Relaxed structures: Hf2SnSiO8

In Hf2SnSiO8, one Hf atom in 4 (4-fold site) was replaced by V or Zr. All runs used one cell of 24 atoms, in which the atoms and the lattice relaxed.

V substituting for Hf (4-fold site) in Hf2SnSiO8 (I-4m2), 1 in 4, spin-polarized, relaxed in r2SCAN (VASP):
{"group": "P-4m2", "cell": {"a": 6.562, "c": 6.433}, "sites": [["Hf", "1c", 0.5, 0.5, 0.5], ["Hf", "2g", 0, 0.5, 0.742], ["O", "4j", 0, 0.1868, 0.6671], ["O", "4j", 0, 0.2919, 0.0268], ["O", "4k", 0.1953, 0.5, 0.4605], ["O", "4k", 0.3151, 0.5, 0.8282], ["Si", "1b", 0.5, 0.5, 0], ["Si", "1d", 0, 0, 0.5], ["Sn", "2g", 0, 0.5, 0.2394], ["V", "1a", 0, 0, 0]]}

V substituting for Hf (4-fold site) in Hf2SnSiO8 (I-4m2), 1 in 4, spin-polarized, relaxed in PBEsol (VASP):
{"group": "P-4m2", "cell": {"a": 6.56, "c": 6.418}, "sites": [["Hf", "1c", 0.5, 0.5, 0.5], ["Hf", "2g", 0, 0.5, 0.742], ["O", "4j", 0, 0.1866, 0.6698], ["O", "4j", 0, 0.2921, 0.0246], ["O", "4k", 0.1947, 0.5, 0.462], ["O", "4k", 0.3153, 0.5, 0.8256], ["Si", "1b", 0.5, 0.5, 0], ["Si", "1d", 0, 0, 0.5], ["Sn", "2g", 0, 0.5, 0.2391], ["V", "1a", 0, 0, 0]]}

Zr substituting for Hf (4-fold site) in Hf2SnSiO8 (I-4m2), 1 in 4, relaxed in r2SCAN (VASP):
{"group": "P-4m2", "cell": {"a": 6.696, "c": 6.381}, "sites": [["Hf", "1c", 0.5, 0.5, 0.5], ["Hf", "2g", 0, 0.5, 0.75], ["O", "4j", 0, 0.1829, 0.6717], ["O", "4j", 0, 0.3069, 0.03], ["O", "4k", 0.1955, 0.5, 0.4695], ["O", "4k", 0.3181, 0.5, 0.8267], ["Si", "1b", 0.5, 0.5, 0], ["Si", "1d", 0, 0, 0.5], ["Sn", "2g", 0, 0.5, 0.2509], ["Zr", "1a", 0, 0, 0]]}

Zr substituting for Hf (4-fold site) in Hf2SnSiO8 (I-4m2), 1 in 4, relaxed in PBEsol (VASP):
{"group": "P-4m2", "cell": {"a": 6.694, "c": 6.366}, "sites": [["Hf", "1c", 0.5, 0.5, 0.5], ["Hf", "2g", 0, 0.5, 0.7498], ["O", "4j", 0, 0.1828, 0.6743], ["O", "4j", 0, 0.307, 0.0283], ["O", "4k", 0.1949, 0.5, 0.471], ["O", "4k", 0.3182, 0.5, 0.824], ["Si", "1b", 0.5, 0.5, 0], ["Si", "1d", 0, 0, 0.5], ["Sn", "2g", 0, 0.5, 0.2506], ["Zr", "1a", 0, 0, 0]]}
